Computed properties of Pb3HgZnS5 (R3m)

This crystal was modelled from Cd3HgZnS5 (R3m; itself made from CdS by substitution) by replacing Cd by Pb.

Method
We optimised the atoms and lattice with plane-wave HSE06 in VASP, keeping the symmetry. We then ran G0W0@r2SCAN (VASP) on the result. For comparison we relaxed it with r2SCAN (VASP).

Computing times, on virtual CPUs of a shared AMD EPYC server
Method | k-points | One run
HSE06 (VASP) | 3×3×3 | 5.1 min on 16 CPUs
r2SCAN (VASP) | 7×7×7 | 4.3 min on 8 CPUs
mBEEF (VASP) | 7×7×7 | 7.5 min on 4 CPUs
G0W0@r2SCAN (VASP) | 3×3×3 | 49 min on 16 CPUs
One run is the wall time to compute the 10-atom cell from scratch, at fixed geometry with those k-points, plus any analysis of its bands, orbitals and charges, which differs between methods. Semilocal runs correct the energies, forces and stresses of HSE06 (VASP) for a coarse k-mesh, and a single run's time leaves them out.

A machine-learned potential finds that this structure, once disturbed, distorts and gains at least 89 meV per atom. The G0W0@r2SCAN k-mesh misses a band edge, which was reached by a step of 0.31 eV along the r2SCAN bands. Spin-orbit coupling is left out of the properties listed below, though the crystal holds Hg and Pb. The formation energy's elemental references include the S8 molecule. The HSE06 k-mesh is coarse, which can put its gap about 0.1 eV off.

Structure
Trigonal, R3m (No. 160, hexagonal axes), with a = 4.073 Å, c = 62.273 Å
S 3a (0, 0, 0.9432), 3a (0, 0, 0.5527), 3a (0, 0, 0.1429), 3a (0, 0, 0.7609), 3a (0, 0, 0.3526)
Zn 3a (0, 0, 0.8013)
Pb 3a (0, 0, 0.9966), 3a (0, 0, 0.1971), 3a (0, 0, 0.4054)
Hg 3a (0, 0, 0.5971)

Properties
Property | HSE06 | G0W0@r2SCAN | r2SCAN
Band gap (eV) | 1.40 | 1.01 | 0.79
Formation energy (eV/atom) | −0.399 | n/a | −0.458
Volume per atom (Å³) | 29.83 | n/a | 29.48
Harmonic-mean electron mass (m_e) | n/a | n/a | 0.583
Harmonic-mean hole mass (m_e) | n/a | n/a | 0.38

In HSE06 the gap is indirect; the valence edge is mainly S p. mBJ in the program VASP has no result, as it failed a test of convergence.

Stability
At 0 K, the machine-learned potential SevenNet-0 finds a vibration that is very soft or unstable.